Relaxed structures: InGaS2

Sheets with different numbers of (0001) layers were taken from layered InGaS2, stacked as in the bulk. Each sheet stands free in vacuum, and its atoms and in-plane lattice relaxed.

InGaS2 (P63mc), relaxed in r2SCAN+D3(BJ):
{"group": "P6_3mc", "cell": {"a": 3.713, "c": 16.012}, "sites": [["Ga", "2b", "1/3", "2/3", 0.1643], ["In", "2b", "1/3", "2/3", 0.3277], ["S", "2b", "1/3", "2/3", 0.6015], ["S", "2b", "1/3", "2/3", 0.9065]]}

InGaS2 (P63mc), relaxed in r2SCAN+D4:
{"group": "P6_3mc", "cell": {"a": 3.717, "c": 16.081}, "sites": [["Ga", "2b", "1/3", "2/3", 0.1646], ["In", "2b", "1/3", "2/3", 0.3275], ["S", "2b", "1/3", "2/3", 0.6021], ["S", "2b", "1/3", "2/3", 0.9058]]}

A sheet of InGaS2 (P63mc), 1 layer, relaxed in rVV10:
4
Lattice="3.7816 0 0 -1.8908 3.275 0 0 0 17.9646" pbc="T T F"
S 1.891 1.092 6.491
Ga 0 2.183 7.53
In 0 2.183 10.193
S 1.891 1.092 11.468

A sheet of InGaS2 (P63mc), 2 layers, relaxed in rVV10:
8
Lattice="3.7859 0 0 -1.893 3.2787 0 0 0 25.9571" pbc="T T F"
S 1.893 1.093 6.486
Ga 0 2.186 7.522
In 0 2.186 10.186
S 1.893 1.093 11.457
S 0 2.186 14.495
Ga 1.893 1.093 15.53
In 1.893 1.093 18.194
S 0 2.186 19.466

A sheet of InGaS2 (P63mc), 3 layers, relaxed in rVV10:
12
Lattice="3.7889 0 0 -1.8944 3.2813 0 0 0 33.9496" pbc="T T F"
S 1.894 1.094 6.514
Ga 0 2.188 7.548
In 0 2.188 10.211
S 1.894 1.094 11.48
S 0 2.188 14.492
Ga 1.894 1.094 15.523
In 1.894 1.094 18.185
S 0 2.188 19.453
S 1.894 1.094 22.463
Ga 0 2.188 23.496
In 0 2.188 26.159
S 1.894 1.094 27.43

A sheet of InGaS2 (P63mc), 3 layers, relaxed in r2SCAN+D4:
12
Lattice="3.7183 0 0 -1.8591 3.2201 0 0 0 33.9496" pbc="T T F"
S 1.859 1.073 6.488
Ga 0 2.147 7.503
In 0 2.147 10.122
S 1.859 1.073 11.375
S 0 2.147 14.533
Ga 1.859 1.073 15.543
In 1.859 1.073 18.162
S 0 2.147 19.415
S 1.859 1.073 22.572
Ga 0 2.147 23.583
In 0 2.147 26.202
S 1.859 1.073 27.458

A sheet of InGaS2 (P63mc), 4 layers, relaxed in r2SCAN+D3(BJ):
16
Lattice="3.7148 0 0 -1.8574 3.2171 0 0 0 41.942" pbc="T T F"
S 1.857 1.072 6.498
Ga 0 2.145 7.514
In 0 2.145 10.133
S 1.857 1.072 11.388
S 0 2.145 14.522
Ga 1.857 1.072 15.534
In 1.857 1.072 18.151
S 0 2.145 19.406
S 1.857 1.072 22.535
Ga 0 2.145 23.546
In 0 2.145 26.164
S 1.857 1.072 27.418
S 0 2.145 30.552
Ga 1.857 1.072 31.565
In 1.857 1.072 34.183
S 0 2.145 35.441

A sheet of InGaS2 (P63mc), 4 layers, relaxed in rVV10:
16
Lattice="3.7911 0 0 -1.8956 3.2832 0 0 0 41.942" pbc="T T F"
S 1.896 1.094 6.57
Ga 0 2.189 7.602
In 0 2.189 10.265
S 1.896 1.094 11.532
S 0 2.189 14.526
Ga 1.896 1.094 15.554
In 1.896 1.094 18.214
S 0 2.189 19.48
S 1.896 1.094 22.457
Ga 0 2.189 23.486
In 0 2.189 26.146
S 1.896 1.094 27.412
S 0 2.189 30.404
Ga 1.896 1.094 31.435
In 1.896 1.094 34.098
S 0 2.189 35.367

A sheet of InGaS2 (P63mc), 4 layers, relaxed in r2SCAN+D4:
16
Lattice="3.719 0 0 -1.8595 3.2207 0 0 0 41.942" pbc="T T F"
S 1.859 1.074 6.465
Ga 0 2.147 7.48
In 0 2.147 10.099
S 1.859 1.074 11.352
S 0 2.147 14.512
Ga 1.859 1.074 15.522
In 1.859 1.074 18.141
S 0 2.147 19.394
S 1.859 1.074 22.546
Ga 0 2.147 23.556
In 0 2.147 26.175
S 1.859 1.074 27.427
S 0 2.147 30.588
Ga 1.859 1.074 31.599
In 1.859 1.074 34.218
S 0 2.147 35.474
